Computed properties of TaZr3C2Ge2 (Cmm2)

This crystal was built from SnSi3C2Ge2 (Cmm2; itself made from SiGe by substitution) by replacing Sn by Pb, then replacing Si by Zr, then replacing Pb by Ta.

Method
r2SCAN: meta-GGA DFT (VASP), gave the structure
PBE: plane-wave DFT (VASP), relaxed for itself
SevenNet-0: machine-learned potential, relaxed for itself
PBEsol: plane-wave DFT (GPAW), at the r2SCAN geometry

Computing times, on virtual CPUs of a shared server
Method | k-points | One run
r2SCAN (VASP) | 8×8×7 | not given
r2SCAN (GPAW) | 8×8×7 | 4 min on 8 CPUs
PBE (VASP) | 8×8×7 | not given
PBEsol (GPAW) | 8×8×7 | 3.2 min on 4 CPUs
TPSS (VASP) | 8×8×7 | not given
SevenNet-0 | n/a | under 1 s on 1 CPU
One run is the wall time to compute the 8-atom cell from scratch, at fixed geometry with those k-points, plus any analysis of its bands, orbitals and charges, which differs between methods.

The cell's proportions changed by 29% as it relaxed. A machine-learned potential finds that this structure, once disturbed, distorts and gains at least 522 meV per atom. The density of states is a broadened average over interpolated bands, and can be 20% or more from the value at the Fermi level itself. The formation energy's elemental references include diamond-cubic C.

Structure
Orthorhombic, Cmm2 (No. 35), with a = 7.132 Å, b = 7.151 Å, c = 6.361 Å
C 4e (0, 0.262, 0.258)
Zr 4c (1/4, 1/4, 0.076), 2b (0, 1/2, 0.461)
Ge 4d (0.180, 0, 0.743)
Ta 2a (0, 0, 0.386)

Properties
Property | Method and value
Formation energy (eV/atom) | r2SCAN gives −0.177, PBE gives −0.085, SevenNet-0 gives −0.202
Volume per atom (Å³) | r2SCAN gives 20.27, PBE gives 20.41, SevenNet-0 gives 20.22
Density of states at E_F (states/eV per atom) | r2SCAN gives 0.45, PBE gives 0.52, PBEsol gives 0.54

It has no band gap in r2SCAN.

Stability
At 0 K, SevenNet-0 finds it unstable, with imaginary vibration at the zone centre (down to 45i cm⁻¹).